PdCrAsO4 (C2/c)

The starting structure is that of TlCuAsO4 (C2/c), with Cu replaced by Cr, and Tl replaced by Pd.

Method
VASP relaxed the atoms and the lattice in PBE+U, with PBE PAW potentials (O, Cr_pv, As, Pd), a 520 eV cutoff, Gaussian smearing of 0.05 eV, U = 3.7 eV on Cr d and 4×4×2 k-points along the computed cell's own vectors. r2SCAN was run once at that geometry, with no U, from the same starting spins. Its potential for Cr has the 3p shell in the core. The spins are collinear and spin–orbit coupling is left out, so no moment has an orbital part. An atom's moment is the part within a sphere round it, so the atoms' moments needn't add up to the cell's. In a test, such moments on V to Ni lay typically 0.2 to 0.4 μB from measured ordered moments. In a test, a search of spin orders like the one below ended with antiparallel spins for three in four known antiferromagnets, and with parallel ones for seven in eight ferromagnets.

Computing times, on virtual CPUs of a shared server
Method | k-points | Work | Runs | Total CPU time
PBE+U (VASP) | 4×4×2 | 1 cell of 28 atoms, relaxed | 10 | 6.8 h
r2SCAN (VASP) | 4×4×2 | 1 cell of 28 atoms, fixed geometry | 1 | 3.4 h
A total includes any relaxation, mostly from another method's geometry, and further runs for band edges, spin states, other properties or references, whose cells and meshes can differ.

The atoms moved far, or the cell changed much in shape, as it relaxed. So its bonds may not be those of the starting structure. The PBE+U formation energy is against the pure elements, each relaxed by the same method but with no U on Cr. It includes the fitted corrections of Wang et al. (2021) that the Materials Project uses: −0.687 eV for each O and −1.999 eV for each Cr. In a test on known compounds, such values lay typically 0.05 eV per atom from measured enthalpies, and over 0.18 in one case of ten. It doesn't show whether the crystal is stable against other compounds.

Results
Property | Method and value
Net spin moment of the 28-atom cell | PBE+U gives 0.00 μB, r2SCAN gives 0.02 μB
Formation energy | PBE+U gives −1.416 eV/atom
Volume | PBE+U gives 16.99 Å³ per atom

In PBE+U the state given has antiparallel spins that cancel, and a gap at the computed k-points. Its spins started with sizes of 4 μB on Cr. The crystal was first relaxed from a start with parallel spins, and two other patterns of signs were then tried at that geometry. The lower lay 17 meV per atom of Cr below the first state, so it was relaxed in its turn and is the one given. The first had parallel spins, with a net moment of 16.00 μB for this cell. An order that wasn't tried may lie lower. The relaxation kept the symmetry of the atoms and their starting spins. Any distortions of under 0.02 Å were then averaged out.

Structure
The crystal is monoclinic (C2/c). Its 28-atom cell in JSON:
{"lattice_angstrom": [[3.7852, -3.729, 0.165], [3.7852, 3.729, 0.165], [-0.5256, 0.0, 16.8295]], "species": ["O", "O", "O", "O", "O", "O", "O", "O", "O", "O", "O", "O", "O", "O", "O", "O", "Cr", "Cr", "Cr", "Cr", "As", "As", "As", "As", "Pd", "Pd", "Pd", "Pd"], "fractional": [[0.0717, 0.5708, 0.7091], [0.4292, 0.9283, 0.7909], [0.9283, 0.4292, 0.2909], [0.5708, 0.0717, 0.2091], [0.8278, 0.3927, 0.4532], [0.6073, 0.1722, 0.0468], [0.1722, 0.6073, 0.5468], [0.3927, 0.8278, 0.9532], [0.5585, 0.6252, 0.6579], [0.3748, 0.4415, 0.8421], [0.4415, 0.3748, 0.3421], [0.6252, 0.5585, 0.1579], [0.1973, 0.0493, 0.6406], [0.9507, 0.8027, 0.8594], [0.8027, 0.9507, 0.3594], [0.0493, 0.1973, 0.1406], [0.269, 0.2509, 0.745], [0.7491, 0.731, 0.755], [0.731, 0.7491, 0.255], [0.2509, 0.269, 0.245], [0.2592, 0.7253, 0.6368], [0.2747, 0.7408, 0.8632], [0.7408, 0.2747, 0.3632], [0.7253, 0.2592, 0.1368], [0.0397, 0.2048, 0.5346], [0.7952, 0.9603, 0.9654], [0.9603, 0.7952, 0.4654], [0.2048, 0.0397, 0.0346]]}

Spin moments in μB, in the same order of atoms:
PBE+U: 0.00 0.00 0.00 0.00 0.00 0.00 0.00 0.00 0.03 −0.03 0.03 −0.03 −0.02 0.02 −0.02 0.02 3.72 −3.72 3.72 −3.72 0.00 0.00 0.00 0.00 0.00 0.00 0.00 0.00
r2SCAN: 0.00 0.00 0.00 0.00 0.00 0.00 0.00 0.00 0.03 −0.03 0.03 −0.03 −0.02 0.02 −0.02 0.02 3.69 −3.69 3.69 −3.69 0.00 0.00 0.00 0.00 0.00 0.00 0.00 0.00